Relaxed structures: PtNiSi2

One point defect at a time was put into PtNiSi2: Ni vacancy; Pt vacancy; Si-on-Pt antisite. The perfect cell has 32 atoms. Its lattice was held, and the atoms relaxed.

A neutral Ni vacancy in PtNiSi2 (Pmn21), 32-atom cell, relaxed in PBE:
31
Lattice="0 5.4026 5.8355 0 -5.4026 5.8355 7.0464 -5.4026 0" pbc="T T T"
Si 3.508 -3.089 0.471
Ni 1.76 -1.355 1.124
Pt 5.294 -4.077 1.811
Si 0 -0.373 2.422
Si 1.763 -2.292 3.366
Si 5.291 -2.341 3.426
Ni 3.619 -4.045 4.068
Pt 3.533 -6.716 4.744
Pt 0 -1.308 4.719
Pt 3.513 -1.314 4.744
Pt 0 4.081 4.745
Si 1.792 -4.977 5.31
Si 5.378 -4.972 5.319
Si 1.668 0.431 5.319
Si 5.254 0.425 5.31
Si 0 2.226 6.195
Si 0 -3.093 6.302
Si 3.538 -3.089 6.307
Ni 5.296 -6.768 6.975
Ni 1.75 -1.366 6.975
Ni 5.286 -1.355 6.96
Pt 1.752 -4.077 7.646
Pt 5.276 -4.096 7.702
Pt 1.771 1.307 7.702
Si 3.52 -5.817 8.241
Si 3.527 -0.415 8.241
Si 0 -0.414 8.271
Si 5.283 -2.292 9.201
Si 1.755 -2.341 9.261
Ni 3.428 -4.045 9.903
Ni 0 1.364 9.906

A neutral Pt vacancy in PtNiSi2 (Pmn21), 32-atom cell, relaxed in PBE:
31
Lattice="0 5.4026 5.8355 0 -5.4026 5.8355 7.0464 -5.4026 0" pbc="T T T"
Si 3.596 -3.1 0.476
Ni 1.762 -1.342 1.172
Pt 5.459 -4.049 1.797
Si 0.065 -0.374 2.394
Si 1.762 -2.332 3.366
Si 5.3 -2.296 3.4
Ni 3.54 -4.043 4.005
Ni 0.022 1.365 4.055
Pt 3.453 -6.722 4.728
Pt 0.07 4.083 4.728
Pt 0.011 -1.339 4.752
Pt 3.513 -1.339 4.752
Si 5.268 -5.011 5.317
Si 1.762 0.428 5.303
Si 5.302 0.392 5.317
Si 1.762 -4.934 5.5
Si 6.973 -3.1 6.312
Si 0.254 -3.11 6.36
Si 3.269 -3.11 6.36
Ni 5.248 -6.736 6.988
Ni 1.762 -1.38 6.989
Ni 5.321 -1.334 6.988
Pt 5.111 -4.049 7.633
Pt 1.762 1.315 7.612
Si 3.458 -5.777 8.229
Si 7.018 -5.783 8.244
Si 3.552 -0.38 8.244
Si 1.762 -2.522 9.084
Si 5.269 -2.296 9.235
Ni 7.029 -4.043 9.84
Ni 3.501 -4.038 9.891

A neutral Si-on-Pt antisite in PtNiSi2 (Pmn21), 32-atom cell, relaxed in PBE:
32
Lattice="0 5.4026 5.8355 0 -5.4026 5.8355 7.0464 -5.4026 0" pbc="T T T"
Si 3.556 -3.099 0.474
Ni 1.762 -1.174 1.179
Pt 5.309 -4.092 1.838
Si 6.965 -5.844 2.436
Si 1.762 -2.266 3.342
Si 5.293 -2.316 3.401
Ni 3.551 -4.036 4.015
Ni 7.042 -4.04 4.064
Pt 3.52 -6.717 4.763
Pt 0.026 -1.312 4.757
Pt 3.497 -1.312 4.757
Pt 0.003 4.088 4.763
Si 1.762 -4.939 5.236
Si 5.283 -4.986 5.343
Si 1.762 0.441 5.341
Si 5.287 0.416 5.343
Si 0.028 -3.142 6.27
Si 3.495 -3.142 6.27
Si 7.013 -3.099 6.31
Ni 5.318 -6.778 6.977
Ni 1.762 -1.385 6.998
Ni 5.251 -1.375 6.977
Si 1.762 -4.169 7.6
Pt 1.762 1.347 7.645
Pt 5.261 -4.092 7.674
Si 0.015 -0.414 8.248
Si 3.508 -0.414 8.248
Si 3.605 -5.844 8.272
Si 1.762 -2.355 9.209
Si 5.277 -2.316 9.237
Ni 3.528 -4.04 9.899
Ni 7.018 -4.036 9.851
